Relaxed structures: NiCuIn

In NiCuIn, every Cu atom was replaced by Co, Ag or Au. Each began in the structure of NiCuIn, and the atoms and the lattice relaxed within its symmetry.

NiCuIn (P3m1), relaxed in PBEsol (GPAW):
{"group": "P3m1", "cell": {"a": 4.256, "c": 5.278}, "sites": [["Cu", "1a", 0, 0, 0.499], ["Cu", "1b", "1/3", "2/3", 0.336], ["In", "1b", "1/3", "2/3", 0.8164], ["In", "1c", "2/3", "1/3", 0.183], ["Ni", "1a", 0, 0, 0.9934], ["Ni", "1c", "2/3", "1/3", 0.6722]]}

NiCoIn (P3m1), spin-polarized, unstable to distortion according to a learned potential, relaxed in PBEsol (GPAW):
{"group": "P3m1", "cell": {"a": 4.184, "c": 5.307}, "sites": [["Co", "1a", 0, 0, 0.4862], ["Co", "1b", "1/3", "2/3", 0.3572], ["In", "1b", "1/3", "2/3", 0.826], ["In", "1c", "2/3", "1/3", 0.1818], ["Ni", "1a", 0, 0, 0.9901], ["Ni", "1c", "2/3", "1/3", 0.6588]]}

NiCoIn (P3m1), spin-polarized, unstable to distortion according to a learned potential, relaxed in LDA (VASP):
{"group": "P3m1", "cell": {"a": 4.138, "c": 5.237}, "sites": [["Co", "1a", 0, 0, 0.4866], ["Co", "1b", "1/3", "2/3", 0.354], ["In", "1b", "1/3", "2/3", 0.8233], ["In", "1c", "2/3", "1/3", 0.1842], ["Ni", "1a", 0, 0, 0.9914], ["Ni", "1c", "2/3", "1/3", 0.6604]]}

NiAgIn (P3m1), relaxed in PBEsol (GPAW):
{"group": "P3m1", "cell": {"a": 4.428, "c": 5.519}, "sites": [["Ag", "1a", 0, 0, 0.5161], ["Ag", "1b", "1/3", "2/3", 0.3237], ["In", "1b", "1/3", "2/3", 0.8158], ["In", "1c", "2/3", "1/3", 0.1626], ["Ni", "1a", 0, 0, 0.0002], ["Ni", "1c", "2/3", "1/3", 0.6816]]}

NiAgIn (P3m1), relaxed in LDA (VASP):
{"group": "P3m1", "cell": {"a": 4.383, "c": 5.461}, "sites": [["Ag", "1a", 0, 0, 0.5172], ["Ag", "1b", "1/3", "2/3", 0.3242], ["In", "1b", "1/3", "2/3", 0.816], ["In", "1c", "2/3", "1/3", 0.1617], ["Ni", "1a", 0, 0, 0.0017], ["Ni", "1c", "2/3", "1/3", 0.6792]]}

NiAuIn (P3m1), unstable to distortion according to a learned potential, relaxed in PBEsol (GPAW):
{"group": "P3m1", "cell": {"a": 4.446, "c": 5.567}, "sites": [["Au", "1a", 0, 0, 0.5275], ["Au", "1b", "1/3", "2/3", 0.3074], ["In", "1b", "1/3", "2/3", 0.8057], ["In", "1c", "2/3", "1/3", 0.1619], ["Ni", "1a", 0, 0, 0.0064], ["Ni", "1c", "2/3", "1/3", 0.6911]]}

NiAuIn (P3m1), unstable to distortion according to a learned potential, relaxed in LDA (VASP):
{"group": "P3m1", "cell": {"a": 4.402, "c": 5.514}, "sites": [["Au", "1a", 0, 0, 0.5289], ["Au", "1b", "1/3", "2/3", 0.3096], ["In", "1b", "1/3", "2/3", 0.8071], ["In", "1c", "2/3", "1/3", 0.1593], ["Ni", "1a", 0, 0, 0.0086], ["Ni", "1c", "2/3", "1/3", 0.6866]]}

NiAgIn (P3m1), held on the lattice of NiCuIn, relaxed in PBEsol (GPAW):
{"group": "P3m1", "cell": {"a": 4.257, "c": 5.278}, "sites": [["Ag", "1a", 0, 0, 0.5163], ["Ag", "1b", "1/3", "2/3", 0.3261], ["In", "1b", "1/3", "2/3", 0.8198], ["In", "1c", "2/3", "1/3", 0.1606], ["Ni", "1a", 0, 0, 0.0039], ["Ni", "1c", "2/3", "1/3", 0.6732]]}

NiAgIn (P3m1), held on the lattice of NiCuIn, relaxed in LDA (VASP):
{"group": "P3m1", "cell": {"a": 4.212, "c": 5.227}, "sites": [["Ag", "1a", 0, 0, 0.5174], ["Ag", "1b", "1/3", "2/3", 0.3266], ["In", "1b", "1/3", "2/3", 0.82], ["In", "1c", "2/3", "1/3", 0.1595], ["Ni", "1a", 0, 0, 0.0051], ["Ni", "1c", "2/3", "1/3", 0.6714]]}
